Relaxed structures from a DFT study of Ni on Ti's site in BaTiO3 (P4mm)

They can include metastable forms and reference structures, such as a clean host or a free molecule. Learned potentials proposed many of the starting structures, and made any amorphous part.

A periodic cell (Ba12NiO36Ti11, net moment 4 μB), relaxed in DD-RSH-CAM with forces of up to 0.10 eV/Å left:
60
Lattice="-3.972 -7.944 -4.1134 3.972 -7.944 4.1134 -7.944 3.972 4.1134" pbc="T T T"
Ti -6.12 -5.963 -2.171
O -1.976 -11.937 -1.998
O -3.973 -9.953 -1.995
O -1.979 -8.05 -2.024
O -5.887 -7.889 -1.971
O -7.95 -5.977 -1.989
O -4.014 -5.963 -2.007
Ba -7.973 -3.953 -0.052
Ba -3.982 -7.987 0.02
Ba -0.02 -7.955 -0.009
Ba -3.936 -3.969 -0.015
Ba -0.015 -3.959 0
O -5.939 -9.92 0.123
O -9.931 -5.982 0.122
O -5.967 -5.926 0.15
O -5.888 -1.988 0.114
O -2.027 -13.903 0.151
O -1.95 -9.947 0.158
O -1.993 -5.954 0.188
O -1.97 -1.97 0.208
Ti -2.011 -9.937 1.949
Ti -5.987 -5.99 1.936
Ti -9.919 -5.924 1.925
Ti -5.799 -1.984 1.917
Ti -2.021 -5.968 1.958
Ni -9.945 -1.992 1.985
Ti -1.91 -1.999 2.009
O -1.915 -11.964 2.126
O 2.004 -11.815 2.095
Ti -6.036 -9.969 2.065
O -3.878 -9.954 2.094
O -7.927 -9.928 2.077
O 0.039 -9.906 2.105
O -5.937 -7.89 2.076
O -1.984 -7.941 2.117
O 1.997 -7.904 2.115
O -7.921 -5.972 2.1
O 0.002 -5.953 2.106
O -3.964 -5.932 2.117
O -1.987 -3.958 2.133
O -6.006 -3.892 2.108
O -7.879 -1.983 2.087
O -3.959 -1.96 2.119
O -6.018 -0.041 2.104
O -5.949 -9.931 3.969
Ba -7.96 -7.964 4.041
Ba -4.011 -7.965 4.041
Ba 0.014 -7.942 4.036
Ba -3.984 -3.956 4.091
Ba -0.024 -3.954 4.076
Ba -3.971 -0.025 4.11
O -5.963 -5.933 4.225
O -1.999 -5.984 4.257
O -5.97 -1.976 4.253
Ti -6.011 -5.999 6.024
Ti -2.079 -5.964 6.049
Ti -6.017 -1.986 6.044
O -3.939 -5.935 6.221
O -1.98 -4.004 6.188
Ba -3.989 -3.962 8.173

A periodic cell (Ba12NiO36Ti11, charge -1, net moment 3 μB), relaxed in DD-RSH-CAM:
60
Lattice="-3.972 -7.944 -4.1134 3.972 -7.944 4.1134 -7.944 3.972 4.1134" pbc="T T T"
Ti -5.941 -5.964 -2.176
O -1.97 -11.93 -1.991
O -3.933 -9.938 -1.991
O -1.977 -7.975 -2.02
O -5.954 -7.944 -1.992
O -7.951 -5.96 -1.993
O -4.012 -5.958 -2.026
O -1.979 -3.932 -2.026
Ba -3.975 -3.981 -0.068
Ba -3.988 -7.946 -0.047
Ba -7.978 -3.963 -0.034
O -2.002 -13.904 0.148
O -1.973 -9.926 0.145
O -9.932 -5.975 0.15
O -1.988 -5.956 0.148
O -5.952 -5.948 0.144
O -5.933 -1.987 0.142
O -5.944 -9.927 0.186
O -1.982 -1.989 0.163
Ti -2.015 -9.938 1.938
Ti -5.998 -5.963 1.936
Ti -2.025 -5.966 1.935
Ti -9.98 -5.939 1.939
Ni -9.968 -2.004 1.929
Ti -6.022 -1.995 1.933
Ti -2.04 -1.992 1.948
Ti -6.004 -9.937 2.021
O -5.948 -11.925 2.113
O -1.983 -11.907 2.111
O -7.932 -9.928 2.106
O -3.916 -9.924 2.11
O 0.024 -9.92 2.107
O -5.939 -7.917 2.113
O -1.97 -7.932 2.111
O 1.999 -7.929 2.118
O -7.9 -5.957 2.111
O -3.937 -5.953 2.113
O 0.021 -5.956 2.106
O -5.933 -3.962 2.114
O -1.968 -3.974 2.123
O -7.887 -1.988 2.079
O -3.917 -1.988 2.124
O -5.941 -0.006 2.115
O -5.956 -9.931 4.123
Ba -7.937 -7.961 4.084
Ba -4 -7.958 4.082
Ba -0.006 -7.945 4.06
Ba -7.965 -3.965 4.057
Ba -3.974 -3.966 4.083
Ba -0.015 -3.966 4.077
Ba -7.969 -0.002 4.05
Ba -3.978 -0.005 4.08
O -5.951 -5.938 4.246
O -1.978 -5.964 4.264
O -5.961 -1.984 4.254
Ti -5.976 -5.981 6.034
Ti -5.997 -1.981 6.048
Ti -1.984 -5.968 6.051
O -3.955 -5.956 6.225
Ba -3.973 -3.964 8.19

A periodic cell (Ba12NiO36Ti11, net moment 4 μB), relaxed in HSE06:
60
Lattice="-3.972 -7.944 -4.1134 3.972 -7.944 4.1134 -7.944 3.972 4.1134" pbc="T T T"
Ti -6.095 -5.923 -2.191
O -1.979 -11.951 -2.013
O -3.959 -9.957 -2.013
O -1.951 -8.082 -1.994
O -5.858 -7.858 -1.999
O -4.019 -6.087 -2.016
Ni -1.964 -6.006 -2.015
O -7.932 -5.94 -1.989
Ba -3.976 -7.966 -0.021
Ba -7.972 -3.974 -0.008
Ba -3.991 -3.988 -0.031
O -2.027 -13.876 0.115
O -1.974 -9.965 0.145
O -5.944 -9.926 0.1
O -9.94 -5.982 0.094
O -2.001 -5.971 0.135
O -5.93 -1.997 0.127
O -1.981 -1.991 0.128
O -5.959 -5.951 0.152
Ti -6.044 -9.92 1.912
Ti -2.05 -9.942 1.948
Ti -2.048 -5.997 1.936
Ti -10.009 -5.932 1.923
Ti -2.031 -2.059 1.938
Ti -6.026 -2.025 1.949
O 1.95 -11.883 2.048
Ti -6.018 -5.981 1.953
O -1.941 -11.932 2.129
O -7.911 -9.906 2.067
O -3.901 -9.929 2.097
O 0.033 -9.914 2.103
O -5.918 -7.955 2.12
O -1.968 -7.942 2.121
O 1.996 -7.911 2.101
O -7.88 -5.997 2.104
O -3.922 -5.974 2.12
O 0.005 -5.956 2.091
O -5.91 -3.969 2.107
O -1.989 -3.959 2.099
O -7.847 -1.994 2.085
O -3.895 -1.933 2.115
O -5.945 0.032 2.097
O -5.945 -11.839 2.19
Ba -7.994 -7.956 4.046
O -5.962 -10.011 4.129
Ba -3.995 -7.969 4.079
Ba -0.017 -7.957 4.06
Ba 3.913 -7.947 4.059
Ba -7.972 -3.993 4.066
Ba -4.009 -3.985 4.085
Ba -0.034 -3.972 4.056
Ba -7.983 -0.023 4.06
Ba -4.011 0 4.079
O -5.962 -5.95 4.222
O -5.965 -1.985 4.211
O -1.988 -5.928 4.272
Ti -6.043 -6.024 6.036
Ti -6.047 -1.993 6.029
Ti -2.073 -6.019 6.087
O -3.943 -5.956 6.218

A periodic cell (Ba12NiO36Ti11, charge -1, net moment 3 μB), relaxed in HSE06:
60
Lattice="-3.972 -7.944 -4.1134 3.972 -7.944 4.1134 -7.944 3.972 4.1134" pbc="T T T"
Ti -6.091 -5.961 -2.17
O -1.963 -11.961 -2.001
O -3.94 -9.972 -2
O -1.981 -8.057 -2.026
O -5.871 -7.871 -1.988
O -7.924 -5.956 -2.002
O -3.942 -5.961 -2.022
Ba -4.007 -7.99 -0.007
Ba -8.011 -3.957 -0.018
Ba -3.976 -3.966 -0.009
Ba -0.05 -3.978 -0.047
O -2.013 -13.899 0.13
O -1.958 -9.958 0.134
O -5.938 -9.928 0.074
O -9.936 -5.987 0.105
O -5.955 -5.938 0.127
O -5.937 -1.996 0.119
O -1.998 -5.973 0.157
O -1.977 -1.975 0.179
Ti -2.028 -9.945 1.944
Ti -6.022 -5.992 1.935
Ti -10.005 -5.935 1.928
Ti -6.038 -2.017 1.94
Ti -2.062 -5.998 1.954
Ni -9.946 -2 2.028
Ti -2.037 -2.035 2.022
O -1.898 -11.952 2.119
O -5.945 -11.933 2.071
O 1.987 -11.819 2.099
Ti -6.052 -9.988 2.074
O -3.881 -9.966 2.077
O -7.919 -9.94 2.059
O 0.028 -9.9 2.117
O -1.978 -7.956 2.108
O -5.925 -7.912 2.07
O 2.004 -7.911 2.119
O -7.897 -5.98 2.097
O -3.937 -5.961 2.119
O 0.006 -5.965 2.103
O -5.924 -3.951 2.108
O -1.988 -3.972 2.114
O -7.87 -1.989 2.074
O -3.917 -1.957 2.116
O -5.944 0.011 2.105
O -5.958 -9.939 3.98
Ba -7.98 -3.982 4.048
Ba -7.952 -7.976 4.053
Ba -4.042 -7.992 4.08
Ba -0.016 -7.971 4.067
Ba 3.94 -7.946 4.08
Ba -3.997 -3.968 4.086
Ba -0.048 -3.967 4.069
Ba -3.993 -0.036 4.093
O -1.991 -5.987 4.241
O -5.967 -5.942 4.228
O -5.985 -1.991 4.227
Ti -6.038 -5.996 6.047
Ti -6.052 -1.99 6.048
Ti -2.076 -6.003 6.05
O -3.938 -5.945 6.218

A periodic cell (Ba12NiO36Ti11, charge -4, net moment 2 μB), relaxed in HSE06:
60
Lattice="-3.972 -7.944 -4.1134 3.972 -7.944 4.1134 -7.944 3.972 4.1134" pbc="T T T"
Ti -5.907 -5.957 -2.146
Ni -1.988 -5.962 -2.059
O -1.985 -11.916 -1.993
O -3.95 -9.926 -1.995
O -1.989 -8.043 -2.017
O -5.971 -7.906 -1.987
O -4.066 -5.96 -2.012
Ba -3.97 -7.944 -0.053
O -5.952 -9.915 0.037
Ba -7.977 -3.953 -0.019
Ba -3.947 -3.983 -0.05
O -1.999 -13.896 0.131
O -1.955 -9.951 0.116
O -9.933 -5.983 0.102
O -1.988 -5.96 0.129
O -5.979 -5.924 0.116
O -5.931 -1.999 0.109
O -1.974 -1.964 0.151
Ti -9.926 -5.931 1.945
Ti -6.005 -1.998 1.947
Ti -2.008 -9.912 1.956
Ti -5.934 -5.979 1.953
Ti -1.981 -5.964 1.998
Ti -2.003 -2.02 2.041
O -1.988 -11.936 2.123
O 1.995 -11.819 2.1
Ti -5.968 -9.934 2.074
O -3.88 -9.95 2.075
O 0.033 -9.94 2.122
O -1.967 -8.028 2.119
O 1.991 -7.938 2.118
O -5.975 -7.85 2.085
O 0.067 -5.956 2.133
O -7.963 -5.944 2.112
O -4.055 -5.937 2.125
O -5.953 -3.933 2.124
O -1.986 -3.897 2.125
O -7.851 -1.978 2.079
O -3.952 -1.968 2.115
O -5.95 -0.011 2.104
O -4.016 1.971 2.104
O -5.955 -9.937 4.012
Ba -7.925 -11.908 4.099
Ba -7.916 -7.968 4.088
Ba -4.012 -7.977 4.101
Ba 0.022 -7.962 4.084
Ba -7.965 -3.954 4.067
Ba -3.974 -3.953 4.104
Ba 0.001 -3.952 4.081
Ba -7.968 -0.002 4.07
Ba -3.962 -0.009 4.09
O -1.994 -5.986 4.196
O -5.97 -5.93 4.227
O -5.967 -1.979 4.215
Ti -5.968 -5.987 6.067
Ti -1.969 -5.951 6.053
Ti -5.968 -1.983 6.056
O -3.975 -5.968 6.216
O -1.995 -4.078 6.181
O -4.062 -1.989 6.202

A periodic cell (Ba12NiO36Ti11, net moment 4 μB), relaxed in DD-RSH-CAM:
60
Lattice="-3.972 -7.944 -4.1134 3.972 -7.944 4.1134 -7.944 3.972 4.1134" pbc="T T T"
Ti -6.078 -5.965 -2.171
Ni -2 -5.976 -2.072
O -1.974 -11.871 -2.008
O -3.933 -9.929 -2.012
O -5.947 -7.941 -2.01
O -1.967 -7.799 -2.005
O -7.887 -5.962 -2.021
O -3.819 -5.947 -2.004
O -1.964 -3.956 -1.994
Ba -3.97 -7.923 -0.101
Ba -3.994 -4.006 -0.07
Ba -11.875 -3.927 0.035
Ba -8.029 -3.944 0.002
O -1.987 -13.904 0.141
O -5.968 -9.941 0.1
O -1.992 -9.935 0.121
O -9.925 -5.966 0.142
O -5.966 -5.97 0.122
O -1.976 -5.955 0.127
O -5.974 -1.994 0.138
O -1.986 -1.987 0.132
Ti -2.061 -9.951 1.914
Ti -6.019 -9.95 1.865
Ti -9.984 -6.08 1.943
Ti -6.036 -5.984 1.916
Ti -2.06 -5.983 1.927
Ti -6.029 -2.014 1.925
Ti -2.045 -2.001 1.913
O -5.942 -11.898 2.097
O -1.974 -11.92 2.099
O -7.896 -9.93 2.098
O -3.946 -9.94 2.086
O 0.036 -9.937 2.104
O -5.95 -7.955 2.094
O -1.978 -7.949 2.092
O 2.002 -7.924 2.114
O -7.913 -5.958 2.096
O -3.932 -5.969 2.085
O 0.046 -5.967 2.11
O -5.954 -3.982 2.099
O -1.976 -3.974 2.098
O -7.923 -1.977 2.111
O -3.95 -1.99 2.09
O -5.949 0.009 2.106
Ba -7.991 -3.981 4.04
Ba -4.011 -4 4.048
Ba -7.924 -8.019 4.119
Ba -4.035 -7.991 4.084
Ba -0.043 -7.963 4.063
Ba -0.038 -3.998 4.054
Ba -7.979 -0.036 4.06
Ba -4.011 -0.023 4.053
O -5.957 -5.972 4.259
O -1.998 -5.964 4.252
O -5.955 -2.005 4.259
O -5.944 -9.921 4.383
Ti -2.098 -5.981 6.049
Ti -6.034 -6.032 6.054
Ti -6.018 -2.096 6.053
O -3.929 -5.954 6.22

A periodic cell (Ba12NiO36Ti11, charge -1, net moment 3 μB), relaxed in DD-RSH-CAM with forces of up to 0.19 eV/Å left:
60
Lattice="-3.972 -7.944 -4.1134 3.972 -7.944 4.1134 -7.944 3.972 4.1134" pbc="T T T"
Ti -6.121 -5.964 -2.168
O -1.969 -11.955 -2.004
O -3.939 -9.973 -2.002
O -1.995 -8.069 -2.029
O -5.882 -7.862 -1.987
O -4.002 -5.964 -2.016
O -7.943 -5.946 -1.999
Ba -4.009 -7.998 0.003
Ba -8.006 -3.961 -0.018
Ba -3.967 -3.967 0
Ba -0.053 -3.983 -0.05
O -2.027 -13.898 0.139
O -1.956 -9.959 0.145
O -5.939 -9.924 0.061
O -9.948 -5.985 0.109
O -5.963 -5.934 0.131
O -5.923 -2 0.118
O -1.987 -5.972 0.172
O -1.979 -1.974 0.199
Ti -2.023 -9.956 1.944
Ti -6.026 -5.997 1.93
Ti -10.016 -5.938 1.924
Ti -6.016 -2.027 1.932
Ti -2.06 -6.001 1.957
Ni -9.863 -1.999 2.022
Ti -2.041 -2.036 2.033
O -1.906 -11.951 2.12
O -5.952 -11.924 2.067
O 1.97 -11.809 2.095
Ti -6.053 -10.001 2.073
O -3.875 -9.961 2.075
O -7.917 -9.937 2.064
O 0.029 -9.9 2.111
O -1.976 -7.953 2.109
O -5.929 -7.899 2.068
O 1.998 -7.913 2.121
O -7.89 -5.971 2.096
O -3.931 -5.965 2.114
O 0.017 -5.963 2.107
O -1.988 -3.969 2.12
O -5.912 -3.948 2.103
O -7.825 -1.988 2.074
O -3.917 -1.96 2.121
O -5.938 0.024 2.1
O -5.948 -9.936 3.952
Ba -7.962 -7.97 4.034
Ba -7.978 -3.98 4.045
Ba -4.032 -7.991 4.072
Ba -0.016 -7.974 4.066
Ba 3.927 -7.954 4.068
Ba -3.999 -3.971 4.093
Ba -0.05 -3.964 4.071
Ba -3.995 -0.036 4.101
O -1.993 -5.984 4.242
O -5.971 -5.943 4.232
O -5.978 -1.989 4.242
Ti -6.039 -5.997 6.038
Ti -2.078 -6.014 6.048
Ti -6.053 -1.994 6.048
O -3.937 -5.95 6.215

A periodic cell (Ba12NiO36Ti11, charge -4, net moment 2 μB), relaxed in DD-RSH-CAM:
60
Lattice="-3.972 -7.944 -4.1134 3.972 -7.944 4.1134 -7.944 3.972 4.1134" pbc="T T T"
Ti -5.91 -5.972 -2.16
O -1.987 -11.942 -1.995
O -3.872 -9.957 -2.001
O -1.967 -8.06 -2.03
O -5.977 -7.835 -1.985
O -7.981 -5.946 -1.997
O -4.073 -5.932 -2.013
Ba -3.957 -7.945 -0.054
O -5.95 -9.927 0.028
Ba -3.94 -3.965 -0.036
Ba -7.978 -3.939 -0.022
O -2.015 -13.875 0.128
O -1.935 -9.94 0.127
O -9.92 -5.995 0.112
O -5.966 -5.912 0.123
O -5.939 -1.987 0.105
O -1.977 -1.973 0.108
O -1.992 -5.983 0.16
Ti -2.003 -9.938 1.949
Ti -5.963 -5.977 1.943
Ti -9.953 -5.939 1.946
Ti -5.975 -1.999 1.938
Ti -1.978 -5.957 1.962
Ni -9.92 -1.99 2.015
O -1.98 -11.881 2.124
O 1.982 -11.801 2.097
Ti -5.958 -9.932 2.066
O -3.862 -9.919 2.064
O 0.013 -9.911 2.119
O -1.97 -7.953 2.123
O 1.966 -7.908 2.13
O -5.952 -7.832 2.075
O -7.914 -5.968 2.104
O -3.98 -5.966 2.118
O -0.025 -5.971 2.128
O -1.992 -4.082 2.132
O -5.956 -3.964 2.11
O -7.844 -1.982 2.09
O -4.067 -1.984 2.13
Ti -2.002 -1.992 2.06
O -5.968 0.008 2.114
O -5.959 -9.928 4.003
Ba -7.917 -7.968 4.087
Ba -4.003 -7.969 4.097
Ba 0.025 -7.963 4.089
Ba -7.949 -3.965 4.053
Ba -3.98 -3.973 4.085
Ba 0.005 -3.968 4.079
Ba -7.972 -0.004 4.055
Ba -3.977 -0.017 4.072
O -1.994 -6.001 4.239
O -5.961 -5.92 4.259
O -5.997 -1.984 4.252
Ti -5.957 -5.987 6.117
Ti -1.96 -5.953 6.061
Ti -5.94 -1.989 6.068
O -3.984 -5.947 6.227
O -2 -4.081 6.191
O -4.079 -1.993 6.192
Ba -3.967 -3.959 8.197
